Relaxed structures: Mg3Rh2Zn4

Films of Mg3Rh2Zn4 were cut with (001) or (100) faces. Each has the bulk's composition, and bare surfaces. Indices refer to the conventional cell of the ordered crystal (C2/m). The in-plane lattice was held at the bulk's, and all atoms relaxed.

Mg3Rh2Zn4 (C2/m), relaxed in PBEsol:
{"group": "C2/m", "cell": {"a": 8.906, "b": 3.841, "c": 8.293, "beta": 111.1}, "sites": [["Mg", "2a", 0, 0, 0], ["Mg", "4i", 0.1774, 0.5, 0.5703], ["Rh", "4i", 0.1536, 0.5, 0.2141], ["Zn", "4i", 0.0109, 0, 0.6789], ["Zn", "4i", 0.17, 0.5, 0.8926]]}

The (001) surface of Mg3Rh2Zn4 (C2/m), 7.7 Å film, relaxed in r2SCAN:
9
Lattice="4.8922 0 0 -1.534 3.5575 0 0 0 19.6477" pbc="T T F"
Mg -0.746 1.788 6.542
Zn 1.634 2.814 7.419
Rh 0.667 0.288 8.133
Zn 3.051 1.315 9.016
Mg 0.59 2.364 9.824
Zn 3.022 3.413 10.632
Rh 2.047 0.883 11.515
Zn -0.453 1.914 12.228
Mg 1.927 2.94 13.106

The (001) surface of Mg3Rh2Zn4 (C2/m), 7.7 Å film, relaxed in PBEsol:
9
Lattice="4.8499 -0.0002 0 -1.5209 3.5271 0 0 0 19.6477" pbc="T T F"
Mg 4.053 1.748 6.491
Zn 1.569 2.768 7.406
Rh 0.627 0.27 8.113
Zn 3.018 1.301 9.006
Mg 0.585 2.344 9.824
Zn 3.003 3.386 10.642
Rh 2.064 0.89 11.535
Zn -0.398 1.92 12.242
Mg 1.967 2.94 13.157

The (100) surface of Mg3Rh2Zn4 (C2/m), 8.3 Å film, relaxed in r2SCAN:
18
Lattice="3.8741 0 0 0 8.299 0 0 0 20.1037" pbc="T T F"
Mg 0 2.569 6.347
Zn 0 7.923 6.698
Rh 0 5.232 6.942
Zn 1.937 1.069 7.87
Zn 1.937 3.881 7.901
Mg 1.937 6.587 7.978
Rh 0 7.96 9.313
Mg 0 2.53 9.375
Zn 0 5.202 9.441
Mg 1.937 0.948 10.729
Zn 1.937 6.575 10.663
Rh 1.937 3.817 10.791
Mg 0 5.19 12.125
Zn 0 2.41 12.233
Zn 0 7.897 12.203
Rh 1.937 6.546 13.162
Zn 1.937 3.855 13.406
Mg 1.937 0.909 13.757

The (100) surface of Mg3Rh2Zn4 (C2/m), 8.3 Å film, relaxed in PBEsol:
18
Lattice="3.841 0 0 0 8.2934 0 0 0 20.1037" pbc="T T F"
Mg 0 2.548 6.332
Zn 0 7.881 6.689
Rh 0 5.193 6.94
Zn 1.921 1.039 7.89
Zn 1.921 3.86 7.917
Mg 1.921 6.561 7.981
Rh 0 7.953 9.323
Mg 0 2.516 9.362
Zn 0 5.192 9.446
Mg 1.921 0.96 10.742
Zn 1.921 6.577 10.658
Rh 1.921 3.817 10.781
Mg 0 5.208 12.123
Zn 0 2.437 12.214
Zn 0 7.91 12.186
Rh 1.921 6.576 13.163
Zn 1.921 3.888 13.414
Mg 1.921 0.928 13.771
